Relaxed structures: ZrNb2N3

In ZrNb2N3, every Nb atom was replaced by Ti, V or Mo. Each began in the structure of ZrNb2N3, and the atoms and the lattice relaxed within its symmetry.

ZrNb2N3 (R32), relaxed in r2SCAN+D3(BJ)-ATM:
{"group": "R32", "cell": {"a": 5.243, "c": 16.656}, "sites": [["N", "18f", 0.0001, 0.6708, 0.086], ["Nb", "3a", 0, 0, 0], ["Nb", "9e", 0, 0.334, 0.5], ["Zr", "6c", 0, 0, 0.3334]]}

ZrTi2N3 (R32), relaxed in PBEsol:
{"group": "R32", "cell": {"a": 5.2, "c": 15.608}, "sites": [["N", "18f", 0.0001, 0.6751, 0.0864], ["Ti", "3a", 0, 0, 0], ["Ti", "9e", 0, 0.334, 0.5], ["Zr", "6c", 0, 0, 0.3334]]}

ZrTi2N3 (R32), relaxed in r2SCAN+D3(BJ)-ATM:
{"group": "R32", "cell": {"a": 5.22, "c": 15.71}, "sites": [["N", "18f", 0.0001, 0.6748, 0.0864], ["Ti", "3a", 0, 0, 0], ["Ti", "9e", 0, 0.3345, 0.5], ["Zr", "6c", 0, 0, 0.3335]]}

ZrV2N3 (R32), relaxed in PBEsol:
{"group": "R32", "cell": {"a": 4.995, "c": 15.775}, "sites": [["N", "18f", 0.0004, 0.6795, 0.089], ["V", "3a", 0, 0, 0], ["V", "9e", 0, 0.3342, 0.5], ["Zr", "6c", 0, 0, 0.3332]]}

ZrV2N3 (R32), relaxed in r2SCAN+D3(BJ)-ATM:
{"group": "R32", "cell": {"a": 5.013, "c": 15.888}, "sites": [["N", "18f", 0.0004, 0.6779, 0.0891], ["V", "3a", 0, 0, 0], ["V", "9e", 0, 0.3348, 0.5], ["Zr", "6c", 0, 0, 0.3333]]}

ZrMo2N3 (R32), relaxed in PBEsol:
{"group": "R32", "cell": {"a": 5.106, "c": 16.54}, "sites": [["Mo", "3a", 0, 0, 0], ["Mo", "9e", 0, 0.3326, 0.5], ["N", "18f", 0.0014, 0.6766, 0.0873], ["Zr", "6c", 0, 0, 0.3329]]}

ZrMo2N3 (R32), relaxed in r2SCAN+D3(BJ)-ATM:
{"group": "R32", "cell": {"a": 5.116, "c": 16.739}, "sites": [["Mo", "3a", 0, 0, 0], ["Mo", "9e", 0, 0.3326, 0.5], ["N", "18f", 0.0011, 0.6751, 0.0876], ["Zr", "6c", 0, 0, 0.3331]]}

ZrV2N3 (R32), held on the lattice of ZrNb2N3, spin-polarized, relaxed in r2SCAN:
{"group": "R32", "cell": {"a": 5.253, "c": 16.69}, "sites": [["N", "18f", 0.0003, 0.6731, 0.0886], ["V", "3a", 0, 0, 0], ["V", "9e", 0, 0.3354, 0.5], ["Zr", "6c", 0, 0, 0.3334]]}

ZrV2N3 (R32), held on the lattice of ZrNb2N3, spin-polarized, relaxed in PBEsol:
{"group": "R32", "cell": {"a": 5.225, "c": 16.509}, "sites": [["N", "18f", 0.0005, 0.677, 0.0888], ["V", "3a", 0, 0, 0], ["V", "9e", 0, 0.3358, 0.5], ["Zr", "6c", 0, 0, 0.3334]]}

ZrV2N3 (R32), held on the lattice of ZrNb2N3, spin-polarized, relaxed in r2SCAN+D3(BJ)-ATM:
{"group": "R32", "cell": {"a": 5.243, "c": 16.656}, "sites": [["N", "18f", 0.0003, 0.6733, 0.0886], ["V", "3a", 0, 0, 0], ["V", "9e", 0, 0.3352, 0.5], ["Zr", "6c", 0, 0, 0.3334]]}
